Relaxed structures: CrO3

A uniaxial stress strained CrO3 along [100]. Positive strain is tensile. The atoms and the rest of the lattice relaxed, so that the only stress is the imposed one.

CrO3 (Ama2), +1% uniaxial strain along [100], relaxed in r2SCAN+D3(BJ) (VASP) (doubtful):
{"group": "Ama2", "cell": {"a": 5.78, "b": 8.268, "c": 4.684}, "sites": [["Cr", "4b", 0.25, 0.3989, 0.5063], ["O", "4a", 0, 0, 0.8915], ["O", "4b", 0.25, 0.2217, 0.3749], ["O", "4b", 0.25, 0.3828, 0.8433]]}

CrO3 (Ama2), +1% uniaxial strain along [100], relaxed in PBE+D3(BJ) (VASP):
{"group": "Ama2", "cell": {"a": 5.806, "b": 8.442, "c": 4.776}, "sites": [["Cr", "4b", 0.25, 0.4009, 0.5068], ["O", "4a", 0, 0, 0.8946], ["O", "4b", 0.25, 0.2278, 0.3778], ["O", "4b", 0.25, 0.386, 0.8368]]}

CrO3 (Ama2), +2% uniaxial strain along [100], relaxed in r2SCAN+D3(BJ) (VASP) (doubtful):
{"group": "Ama2", "cell": {"a": 5.837, "b": 8.229, "c": 4.679}, "sites": [["Cr", "4b", 0.25, 0.4001, 0.5059], ["O", "4a", 0, 0, 0.8929], ["O", "4b", 0.25, 0.2221, 0.374], ["O", "4b", 0.25, 0.383, 0.8431]]}

CrO3 (Ama2), +2% uniaxial strain along [100], relaxed in PBE+D3(BJ) (VASP):
{"group": "Ama2", "cell": {"a": 5.864, "b": 8.409, "c": 4.768}, "sites": [["Cr", "4b", 0.25, 0.4021, 0.5063], ["O", "4a", 0, 0, 0.8957], ["O", "4b", 0.25, 0.2283, 0.3773], ["O", "4b", 0.25, 0.3868, 0.8367]]}

CrO3 (Ama2), +3% uniaxial strain along [100], relaxed in r2SCAN+D3(BJ) (VASP) (doubtful):
{"group": "Ama2", "cell": {"a": 5.894, "b": 8.215, "c": 4.666}, "sites": [["Cr", "4b", 0.25, 0.4017, 0.5052], ["O", "4a", 0, 0, 0.8935], ["O", "4b", 0.25, 0.2232, 0.374], ["O", "4b", 0.25, 0.3847, 0.8433]]}

CrO3 (Ama2), +3% uniaxial strain along [100], relaxed in PBE+D3(BJ) (VASP):
{"group": "Ama2", "cell": {"a": 5.921, "b": 8.376, "c": 4.76}, "sites": [["Cr", "4b", 0.25, 0.4033, 0.5058], ["O", "4a", 0, 0, 0.8968], ["O", "4b", 0.25, 0.2288, 0.3767], ["O", "4b", 0.25, 0.3874, 0.8367]]}

CrO3 (Ama2), +3% uniaxial strain along [100], other dimensions held, relaxed in r2SCAN+D3(BJ) (VASP) (doubtful):
{"group": "Ama2", "cell": {"a": 5.894, "b": 8.304, "c": 4.688}, "sites": [["Cr", "4b", 0.25, 0.4028, 0.505], ["O", "4a", 0, 0, 0.8934], ["O", "4b", 0.25, 0.2259, 0.3758], ["O", "4b", 0.25, 0.3873, 0.8418]]}

CrO3 (Ama2), +3% uniaxial strain along [100], other dimensions held, relaxed in PBE+D3(BJ) (VASP):
{"group": "Ama2", "cell": {"a": 5.921, "b": 8.478, "c": 4.782}, "sites": [["Cr", "4b", 0.25, 0.4045, 0.5056], ["O", "4a", 0, 0, 0.8967], ["O", "4b", 0.25, 0.2317, 0.3786], ["O", "4b", 0.25, 0.3901, 0.8352]]}
